Relaxed structures: Ca2Ag5Zn2

In Ca2Ag5Zn2, one Zn atom in 8 was replaced by Ga, Cd or Au. All runs used one cell of 36 atoms, in which the atoms and the lattice relaxed.

Ca2Ag5Zn2 (P4/mmm), relaxed in r2SCAN:
{"group": "P4/mmm", "cell": {"a": 4.329, "c": 9.679}, "sites": [["Ag", "1c", 0.5, 0.5, 0], ["Ag", "4i", 0, 0.5, 0.2228], ["Ca", "1a", 0, 0, 0], ["Ca", "1b", 0, 0, 0.5], ["Zn", "2h", 0.5, 0.5, 0.3737]]}

Ca2Ag5Zn2 (P4/mmm), relaxed in PBEsol:
{"group": "P4/mmm", "cell": {"a": 4.255, "c": 9.684}, "sites": [["Ag", "1c", 0.5, 0.5, 0], ["Ag", "4i", 0, 0.5, 0.2213], ["Ca", "1a", 0, 0, 0], ["Ca", "1b", 0, 0, 0.5], ["Zn", "2h", 0.5, 0.5, 0.3746]]}

Ca2Ag5Zn2 (P4/mmm), relaxed in HSE12s:
{"group": "P4/mmm", "cell": {"a": 4.46, "c": 9.631}, "sites": [["Ag", "1c", 0.5, 0.5, 0], ["Ag", "4i", 0, 0.5, 0.2222], ["Ca", "1a", 0, 0, 0], ["Ca", "1b", 0, 0, 0.5], ["Zn", "2h", 0.5, 0.5, 0.3702]]}

Ca2Ag5Zn2 (P4/mmm), relaxed in HSE06:
{"group": "P4/mmm", "cell": {"a": 4.431, "c": 9.634}, "sites": [["Ag", "1c", 0.5, 0.5, 0], ["Ag", "4i", 0, 0.5, 0.2222], ["Ca", "1a", 0, 0, 0], ["Ca", "1b", 0, 0, 0.5], ["Zn", "2h", 0.5, 0.5, 0.3711]]}

Ga substituting for Zn in Ca2Ag5Zn2 (P4/mmm), 1 in 8, relaxed in r2SCAN:
{"group": "I4mm", "cell": {"a": 8.714, "c": 19.148}, "sites": [["Ag", "2a", 0, 0, 0.246], ["Ag", "2a", 0, 0, 0.7474], ["Ag", "4b", 0, 0.5, 0.2539], ["Ag", "8d", 0, 0.2466, 0.8617], ["Ag", "8d", 0, 0.2475, 0.361], ["Ag", "8d", 0, 0.2534, 0.6384], ["Ag", "8d", 0, 0.2539, 0.1389], ["Ca", "8c", 0.2496, 0.2496, 0.75], ["Ca", "8c", 0.2499, 0.2499, 0.4996], ["Ga", "2a", 0, 0, 0.4382], ["Zn", "2a", 0, 0, 0.0668], ["Zn", "2a", 0, 0, 0.5669], ["Zn", "2a", 0, 0, 0.9388], ["Zn", "4b", 0, 0.5, 0.0611], ["Zn", "4b", 0, 0.5, 0.4338]]}

Ga substituting for Zn in Ca2Ag5Zn2 (P4/mmm), 1 in 8, relaxed in PBEsol:
{"group": "I4mm", "cell": {"a": 8.559, "c": 19.195}, "sites": [["Ag", "2a", 0, 0, 0.2484], ["Ag", "2a", 0, 0, 0.7492], ["Ag", "4b", 0, 0.5, 0.2515], ["Ag", "8d", 0, 0.2487, 0.861], ["Ag", "8d", 0, 0.2501, 0.3603], ["Ag", "8d", 0, 0.251, 0.6391], ["Ag", "8d", 0, 0.2515, 0.1397], ["Ca", "8c", 0.2495, 0.2495, 0.75], ["Ca", "8c", 0.2496, 0.2496, 0.9998], ["Ga", "2a", 0, 0, 0.4365], ["Zn", "2a", 0, 0, 0.0645], ["Zn", "2a", 0, 0, 0.5642], ["Zn", "2a", 0, 0, 0.9378], ["Zn", "4b", 0, 0.5, 0.0624], ["Zn", "4b", 0, 0.5, 0.4363]]}

Ga substituting for Zn in Ca2Ag5Zn2 (P4/mmm), 1 in 8, relaxed in HSE06:
{"group": "I4mm", "cell": {"a": 9.004, "c": 18.77}, "sites": [["Ag", "2a", 0, 0, 0.2374], ["Ag", "2a", 0, 0, 0.7375], ["Ag", "4b", 0, 0.5, 0.2634], ["Ag", "8d", 0, 0.2335, 0.8621], ["Ag", "8d", 0, 0.2345, 0.3616], ["Ag", "8d", 0, 0.2655, 0.6378], ["Ag", "8d", 0, 0.2673, 0.1389], ["Ca", "8c", 0.2486, 0.2486, 0.4994], ["Ca", "8c", 0.2498, 0.2498, 0.7502], ["Ga", "2a", 0, 0, 0.446], ["Zn", "2a", 0, 0, 0.0814], ["Zn", "2a", 0, 0, 0.5796], ["Zn", "2a", 0, 0, 0.9482], ["Zn", "4b", 0, 0.5, 0.0521], ["Zn", "4b", 0, 0.5, 0.4195]]}

Cd substituting for Zn in Ca2Ag5Zn2 (P4/mmm), 1 in 8, relaxed in r2SCAN:
{"group": "I4mm", "cell": {"a": 8.711, "c": 19.369}, "sites": [["Ag", "2a", 0, 0, 0.2539], ["Ag", "2a", 0, 0, 0.7506], ["Ag", "4b", 0, 0.5, 0.2462], ["Ag", "8d", 0, 0.2476, 0.139], ["Ag", "8d", 0, 0.25, 0.8619], ["Ag", "8d", 0, 0.2508, 0.6391], ["Ag", "8d", 0, 0.2643, 0.3573], ["Ca", "8c", 0.2475, 0.2475, 0.0014], ["Ca", "8c", 0.2491, 0.2491, 0.7494], ["Cd", "2a", 0, 0, 0.4342], ["Zn", "2a", 0, 0, 0.063], ["Zn", "2a", 0, 0, 0.5675], ["Zn", "2a", 0, 0, 0.9365], ["Zn", "4b", 0, 0.5, 0.0653], ["Zn", "4b", 0, 0.5, 0.4394]]}

Cd substituting for Zn in Ca2Ag5Zn2 (P4/mmm), 1 in 8, relaxed in PBEsol:
{"group": "I4mm", "cell": {"a": 8.54, "c": 19.469}, "sites": [["Ag", "2a", 0, 0, 0.2516], ["Ag", "2a", 0, 0, 0.7496], ["Ag", "4b", 0, 0.5, 0.248], ["Ag", "8d", 0, 0.2489, 0.8609], ["Ag", "8d", 0, 0.2492, 0.1396], ["Ag", "8d", 0, 0.2528, 0.64], ["Ag", "8d", 0, 0.2602, 0.3569], ["Ca", "8c", 0.2473, 0.2473, 0.0014], ["Ca", "8c", 0.2492, 0.2492, 0.7494], ["Cd", "2a", 0, 0, 0.4375], ["Zn", "2a", 0, 0, 0.0632], ["Zn", "2a", 0, 0, 0.5685], ["Zn", "2a", 0, 0, 0.9378], ["Zn", "4b", 0, 0.5, 0.0632], ["Zn", "4b", 0, 0.5, 0.4383]]}

Cd substituting for Zn in Ca2Ag5Zn2 (P4/mmm), 1 in 8, relaxed in HSE06:
{"group": "I4mm", "cell": {"a": 8.99, "c": 19.046}, "sites": [["Ag", "2a", 0, 0, 0.2602], ["Ag", "2a", 0, 0, 0.7598], ["Ag", "4b", 0, 0.5, 0.2369], ["Ag", "8d", 0, 0.2367, 0.1393], ["Ag", "8d", 0, 0.2373, 0.6386], ["Ag", "8d", 0, 0.2589, 0.8627], ["Ag", "8d", 0, 0.2785, 0.3572], ["Ca", "8c", 0.2486, 0.2486, 0.0012], ["Ca", "8c", 0.2489, 0.2489, 0.7496], ["Cd", "2a", 0, 0, 0.42], ["Zn", "2a", 0, 0, 0.0568], ["Zn", "2a", 0, 0, 0.5575], ["Zn", "2a", 0, 0, 0.9268], ["Zn", "4b", 0, 0.5, 0.078], ["Zn", "4b", 0, 0.5, 0.4475]]}

Au substituting for Zn in Ca2Ag5Zn2 (P4/mmm), 1 in 8, relaxed in r2SCAN:
{"group": "I4mm", "cell": {"a": 8.596, "c": 19.733}, "sites": [["Ag", "2a", 0, 0, 0.2475], ["Ag", "2a", 0, 0, 0.7466], ["Ag", "4b", 0, 0.5, 0.2529], ["Ag", "8d", 0, 0.2474, 0.8608], ["Ag", "8d", 0, 0.2483, 0.3591], ["Ag", "8d", 0, 0.2505, 0.1374], ["Ag", "8d", 0, 0.2603, 0.6407], ["Au", "2a", 0, 0, 0.45], ["Ca", "8c", 0.2456, 0.2456, 0.4994], ["Ca", "8c", 0.2494, 0.2494, 0.2494], ["Zn", "2a", 0, 0, 0.062], ["Zn", "2a", 0, 0, 0.5753], ["Zn", "2a", 0, 0, 0.9382], ["Zn", "4b", 0, 0.5, 0.0594], ["Zn", "4b", 0, 0.5, 0.4345]]}

Au substituting for Zn in Ca2Ag5Zn2 (P4/mmm), 1 in 8, relaxed in PBEsol:
{"group": "I4mm", "cell": {"a": 8.473, "c": 19.645}, "sites": [["Ag", "2a", 0, 0, 0.248], ["Ag", "2a", 0, 0, 0.7482], ["Ag", "4b", 0, 0.5, 0.252], ["Ag", "8d", 0, 0.2481, 0.8601], ["Ag", "8d", 0, 0.2495, 0.3583], ["Ag", "8d", 0, 0.2501, 0.1384], ["Ag", "8d", 0, 0.2583, 0.6413], ["Au", "2a", 0, 0, 0.4483], ["Ca", "8c", 0.2458, 0.2458, 0.4992], ["Ca", "8c", 0.2495, 0.2495, 0.2496], ["Zn", "2a", 0, 0, 0.0617], ["Zn", "2a", 0, 0, 0.5733], ["Zn", "2a", 0, 0, 0.9381], ["Zn", "4b", 0, 0.5, 0.06], ["Zn", "4b", 0, 0.5, 0.4354]]}

Au substituting for Zn in Ca2Ag5Zn2 (P4/mmm), 1 in 8, relaxed in HSE12s:
{"group": "I4mm", "cell": {"a": 8.93, "c": 19.348}, "sites": [["Ag", "2a", 0, 0, 0.2383], ["Ag", "2a", 0, 0, 0.7377], ["Ag", "4b", 0, 0.5, 0.2628], ["Ag", "8d", 0, 0.2349, 0.36], ["Ag", "8d", 0, 0.2362, 0.8605], ["Ag", "8d", 0, 0.2603, 0.1367], ["Ag", "8d", 0, 0.2723, 0.6404], ["Au", "2a", 0, 0, 0.4585], ["Ca", "8c", 0.2449, 0.2449, 0.4995], ["Ca", "8c", 0.2494, 0.2494, 0.2491], ["Zn", "2a", 0, 0, 0.0729], ["Zn", "2a", 0, 0, 0.5883], ["Zn", "2a", 0, 0, 0.9446], ["Zn", "4b", 0, 0.5, 0.0524], ["Zn", "4b", 0, 0.5, 0.4224]]}

Au substituting for Zn in Ca2Ag5Zn2 (P4/mmm), 1 in 8, relaxed in HSE06:
{"group": "I4mm", "cell": {"a": 8.834, "c": 19.502}, "sites": [["Ag", "2a", 0, 0, 0.2418], ["Ag", "2a", 0, 0, 0.7387], ["Ag", "4b", 0, 0.5, 0.26], ["Ag", "8d", 0, 0.239, 0.3599], ["Ag", "8d", 0, 0.2403, 0.8602], ["Ag", "8d", 0, 0.2562, 0.1369], ["Ag", "8d", 0, 0.2697, 0.6408], ["Au", "2a", 0, 0, 0.4562], ["Ca", "8c", 0.245, 0.245, 0.4995], ["Ca", "8c", 0.2492, 0.2492, 0.2492], ["Zn", "2a", 0, 0, 0.068], ["Zn", "2a", 0, 0, 0.5847], ["Zn", "2a", 0, 0, 0.9416], ["Zn", "4b", 0, 0.5, 0.0548], ["Zn", "4b", 0, 0.5, 0.4267]]}
